Relaxed structures: Zr2TiRuN4

One point defect at a time was put into Zr2TiRuN4: N vacancy (next to 3 Ti and 3 Zr); Ti-on-Zr antisite (site 1 of 2); Zr vacancy (site 2 of 2). The perfect cell has 32 atoms. Its lattice was held, and the atoms relaxed.

Zr2TiRuN4 (P21/m), relaxed in PBEsol:
{"group": "P2_1/m", "cell": {"a": 5.122, "b": 3.201, "c": 10.336, "beta": 95.99}, "sites": [["N", "2e", 0.006, 0.75, 0.7555], ["N", "2e", 0.2399, 0.25, 0], ["N", "2e", 0.2776, 0.75, 0.4979], ["N", "2e", 0.4787, 0.75, 0.2534], ["Ru", "2e", 0.3471, 0.25, 0.3748], ["Ti", "2e", 0.1118, 0.75, 0.1159], ["Zr", "2e", 0.1265, 0.25, 0.6237], ["Zr", "2e", 0.3894, 0.75, 0.875]]}

A neutral N vacancy (next to 3 Ti and 3 Zr) in Zr2TiRuN4 (P21/m), 32-atom cell, relaxed in r2SCAN:
31
Lattice="-5.1702 3.2207 -0.1461 5.1702 3.2207 0.1461 1.4203 3.2207 -10.3312" pbc="T T T"
N 2.605 4.046 -10.295
N 2.605 7.227 -10.295
Zr -0.77 7.255 -9.1
Ti 1.877 8.857 -9.146
Ti 1.913 5.636 -8.967
Zr 4.4 7.238 -8.954
N 1.019 4.035 -7.802
N -1.635 5.636 -7.82
N 1.019 7.238 -7.802
N 3.552 5.636 -7.694
Ru 2.684 4.028 -6.426
Zr 0.136 5.636 -6.436
Ru 2.684 7.244 -6.426
Zr 5.41 5.636 -6.336
N -3.015 5.636 -5.318
N -0.669 3.995 -5.179
N 2.096 5.636 -5.174
N 4.501 4.057 -5.033
Zr -3.893 4.027 -3.989
Ru -1.404 2.416 -3.88
Ru -1.29 5.636 -3.931
Zr 1.277 4.025 -3.843
N -2.117 4.065 -2.658
N 0.369 2.416 -2.541
N 3.053 3.987 -2.512
N 0.43 5.636 -2.524
Zr -2.945 2.416 -1.369
Ti -0.408 4.134 -1.307
Zr 2.123 2.416 -1.17
Ti 4.762 3.918 -1.161
N -1.235 5.636 -0.035

A neutral N vacancy (next to 3 Ti and 3 Zr) in Zr2TiRuN4 (P21/m), 32-atom cell, relaxed in PBEsol:
31
Lattice="-5.1193 3.2007 -0.1544 5.1193 3.2007 0.1544 1.3873 3.2007 -10.2425" pbc="T T T"
N 2.573 4.013 -10.202
N 2.573 7.19 -10.202
Ti 1.828 8.802 -9.06
Zr -0.783 7.216 -9.009
Ti 1.876 5.601 -8.906
Zr 4.336 7.188 -8.855
N 1.002 4 -7.739
N -1.646 5.601 -7.741
N 1.002 7.202 -7.739
N 3.486 5.601 -7.609
Ru 2.642 4.004 -6.373
Zr 0.175 5.601 -6.388
Ru 2.642 7.199 -6.373
Zr 5.327 5.601 -6.261
N -2.967 5.601 -5.292
N -0.722 3.986 -5.132
N 2.106 5.601 -5.119
N 4.398 4.016 -4.977
Zr -3.896 4.011 -3.968
Ru -1.306 2.401 -3.864
Ru -1.29 5.601 -3.898
Zr 1.223 3.991 -3.813
N -2.091 4.021 -2.657
N 0.35 2.401 -2.489
N 3.028 3.981 -2.503
N 0.406 5.601 -2.502
Zr -2.931 2.401 -1.377
Ti -0.398 4.11 -1.294
Zr 2.112 2.401 -1.17
Ti 4.721 3.891 -1.14
N -1.231 5.601 -0.036

A neutral Ti-on-Zr antisite (site 1 of 2) in Zr2TiRuN4 (P21/m), 32-atom cell, relaxed in r2SCAN:
32
Lattice="-5.1702 3.2207 -0.1461 5.1702 3.2207 0.1461 1.4203 3.2207 -10.3312" pbc="T T T"
Ti 1.842 8.857 -9.151
Ti 1.829 5.636 -9.149
Zr -0.778 7.235 -9.12
Zr 4.392 7.258 -8.974
N 1.024 4.028 -7.815
N -1.618 5.636 -7.819
N 1.024 7.245 -7.815
N 3.55 5.636 -7.686
Zr 0.243 5.636 -6.46
Ru 2.685 4.021 -6.419
Ru 2.685 7.252 -6.419
Zr 5.344 5.636 -6.294
N -3.05 5.636 -5.315
N -0.666 4.062 -5.165
N 2.14 5.636 -5.155
N 4.504 3.99 -5.019
Zr -3.851 4.014 -3.97
Ru -1.263 2.416 -3.926
Ru -1.441 5.636 -3.86
Zr 1.319 4.038 -3.824
N -2.13 3.943 -2.601
N 0.413 2.416 -2.544
N 3.04 4.109 -2.455
N 0.427 5.636 -2.528
Ti -0.431 0.828 -1.261
Ti -0.431 4.003 -1.261
Ti -3.074 2.416 -1.238
Zr 2.207 2.416 -1.25
N -1.289 2.416 -0.089
N -1.242 5.636 -0.054
N 1.239 0.804 -0.001
N 1.239 4.027 -0.001

A neutral Ti-on-Zr antisite (site 1 of 2) in Zr2TiRuN4 (P21/m), 32-atom cell, relaxed in PBEsol:
32
Lattice="-5.1193 3.2007 -0.1544 5.1193 3.2007 0.1544 1.3873 3.2007 -10.2425" pbc="T T T"
Ti 1.792 5.601 -9.067
Ti 1.804 8.802 -9.066
Zr -0.786 7.194 -9.04
Zr 4.333 7.209 -8.886
N 1.012 4.003 -7.749
N -1.631 5.601 -7.74
N 1.012 7.2 -7.749
N 3.484 5.601 -7.596
Ru 2.65 3.997 -6.362
Zr 0.227 5.601 -6.403
Ru 2.65 7.206 -6.362
Zr 5.311 5.601 -6.236
N -2.988 5.601 -5.273
N -0.719 4.029 -5.116
N 2.139 5.601 -5.114
N 4.4 3.973 -4.961
Zr -3.858 3.989 -3.953
Ru -1.234 2.401 -3.899
Zr 1.261 4.013 -3.798
Ru -1.375 5.601 -3.838
N -2.113 3.914 -2.6
N 0.389 2.401 -2.515
N 0.414 5.601 -2.49
N 3.006 4.088 -2.445
Ti -3.025 2.401 -1.252
Ti -0.428 0.812 -1.249
Zr 2.176 2.401 -1.24
Ti -0.428 3.989 -1.249
N -1.277 2.401 -0.092
N -1.232 5.601 -0.056
N 1.228 0.789 0
N 1.228 4.012 0

A neutral Zr vacancy (site 2 of 2) in Zr2TiRuN4 (P21/m), 32-atom cell, relaxed in r2SCAN:
31
Lattice="-5.1702 3.2207 -0.1461 5.1702 3.2207 0.1461 1.4203 3.2207 -10.3312" pbc="T T T"
N 0.205 5.636 -10.36
N 2.663 3.995 -10.278
N 2.663 7.278 -10.278
N 0.188 8.857 -10.34
Zr -0.727 7.282 -9.026
Ti 1.819 8.857 -8.97
Ti 1.862 5.636 -8.895
Zr 4.443 7.212 -8.88
N 1.052 4.116 -7.851
N 1.052 7.156 -7.851
N -1.656 5.636 -7.844
N 3.518 5.636 -7.727
Ru 2.761 4.039 -6.496
Ru 2.761 7.234 -6.496
Zr 0.026 5.636 -6.401
N -2.968 5.636 -5.272
N -0.746 4.033 -5.154
N 2.049 5.636 -5.197
N 4.425 4.019 -5.008
Zr 1.158 3.975 -4.013
Zr 1.158 7.298 -4.013
Ru -1.273 2.416 -3.908
Ru -1.285 5.636 -3.882
N -2.123 4.036 -2.606
N 0.397 2.416 -2.55
N 3.048 4.016 -2.46
N 0.443 5.636 -2.516
Zr -2.932 2.416 -1.472
Zr 2.168 2.416 -1.264
Ti -0.406 4.096 -1.247
Ti 4.764 3.956 -1.101

A neutral Zr vacancy (site 2 of 2) in Zr2TiRuN4 (P21/m), 32-atom cell, relaxed in PBEsol:
31
Lattice="-5.1193 3.2007 -0.1544 5.1193 3.2007 0.1544 1.3873 3.2007 -10.2425" pbc="T T T"
N 0.184 5.601 -10.276
N 0.182 8.802 -10.255
N 2.612 3.98 -10.178
N 2.612 7.223 -10.178
Ti 1.836 5.601 -8.869
Zr -0.734 7.236 -8.948
Ti 1.792 8.802 -8.851
Zr 4.386 7.167 -8.794
N 1.025 4.065 -7.757
N -1.65 5.601 -7.755
N 1.025 7.138 -7.757
N 3.471 5.601 -7.617
Ru 2.705 4.015 -6.447
Zr 0.064 5.601 -6.357
Ru 2.705 7.188 -6.447
N -2.933 5.601 -5.269
N 2.084 5.601 -5.157
N -0.771 4 -5.118
N 4.348 4.001 -4.964
Zr 1.144 3.955 -3.96
Zr 1.144 7.247 -3.96
Ru -1.282 2.401 -3.87
Ru -1.285 5.601 -3.869
N -2.109 4.009 -2.622
N 0.378 2.401 -2.526
N 3.01 3.993 -2.468
N 0.411 5.601 -2.511
Zr -2.936 2.401 -1.443
Ti -0.41 0.768 -1.243
Zr 2.155 2.401 -1.25
Ti -0.41 4.033 -1.243
